Computed properties of ZrWCr4 (Pmma)

ZrWCr4 was built from WCr2 (Fd-3m) by making a 2 + 2 superlattice of W and Mo (001) planes, then replacing Mo by Zr.

How was it computed?
The geometry is from PBEsol (VASP, 500 eV cutoff) under symmetry constraints. Single-point runs followed with r2SCAN (VASP). Values from the machine-learned potential PET-OMat-S follow a separate relaxation.

Computing times, on virtual CPUs of a shared AMD EPYC server
Method | k-points | One run
PBEsol (VASP) | 7×7×5 | 2.6 min on 6 CPUs
r2SCAN (VASP) | 7×7×5 | 9.4 min on 2 CPUs
PET-OMat-S | n/a | under 1 s on 1 CPU
One run is the wall time to compute the 12-atom cell from scratch, at fixed geometry with those k-points, plus any analysis of its bands, orbitals and charges, which differs between methods.

The properties listed below are for a state with no moment on Cr. The density of states is a broadened average over interpolated bands, and can be 20% or more from the value at the Fermi level itself.

What does the calculation predict?
Property | PBEsol | PET-OMat-S | r2SCAN
Formation energy (eV/atom) | 0.026 | 0.013 | n/a
Volume per atom (Å³) | 13.61 | 14.05 | n/a
Bulk modulus (GPa) | n/a | 215 | n/a
Density of states within 0.4 eV of E_F (states/eV per atom) | 1.08 | n/a | 0.97

It has no band gap in PBEsol, and the states at the Fermi level are mainly Cr d.

What is known of its stability?
At 0 K, PET-OMat-S finds no imaginary vibration in a supercell of 48 atoms. In PBEsol it is unstable against its elements.

Where are the atoms?
Orthorhombic, Pmma (No. 51), with a = 4.845 Å, b = 4.889 Å, c = 6.892 Å
Cr 4k (1/4, 0.254, 0.241), 2d (0, 1/2, 1/2), 2a (0, 0, 0)
Zr 2e (1/4, 0, 0.628)
W 2f (3/4, 1/2, 0.120)